Relaxed structures: LiNaTa2O6

In LiNaTa2O6, every O atom was replaced by S or Se. Each began in the structure of LiNaTa2O6, and the atoms and the lattice relaxed within its symmetry.

LiNaTa2O6 (Amm2), unstable to distortion according to a learned potential, relaxed in r2SCAN (VASP):
{"group": "Amm2", "cell": {"a": 7.841, "b": 5.538, "c": 5.678}, "sites": [["Li", "2b", 0.5, 0, 0.3998], ["Na", "2a", 0, 0, 0.4861], ["O", "2a", 0, 0, 0.0468], ["O", "2b", 0.5, 0, 0.0583], ["O", "8f", 0.2519, 0.2411, 0.2981], ["Ta", "4c", 0.2505, 0, 0.0162]]}

LiNaTa2S6 (Amm2), unstable to distortion according to a learned potential, relaxed in PBEsol (VASP):
{"group": "Amm2", "cell": {"a": 7.709, "b": 6.987, "c": 10.668}, "sites": [["Li", "2b", 0.5, 0, 0.3402], ["Na", "2a", 0, 0, 0.4401], ["S", "2a", 0, 0, 0.0841], ["S", "2b", 0.5, 0, 0.0888], ["S", "8f", 0.2553, 0.2466, 0.3357], ["Ta", "4c", 0.2524, 0, 0.96]]}

LiNaTa2Se6 (Amm2), unstable to distortion according to a learned potential, relaxed in PBEsol (VASP):
{"group": "Amm2", "cell": {"a": 7.934, "b": 7.273, "c": 11.253}, "sites": [["Li", "2b", 0.5, 0, 0.3538], ["Na", "2a", 0, 0, 0.4533], ["Se", "2a", 0, 0, 0.0859], ["Se", "2b", 0.5, 0, 0.0888], ["Se", "8f", 0.251, 0.2434, 0.3306], ["Ta", "4c", 0.2519, 0, 0.956]]}
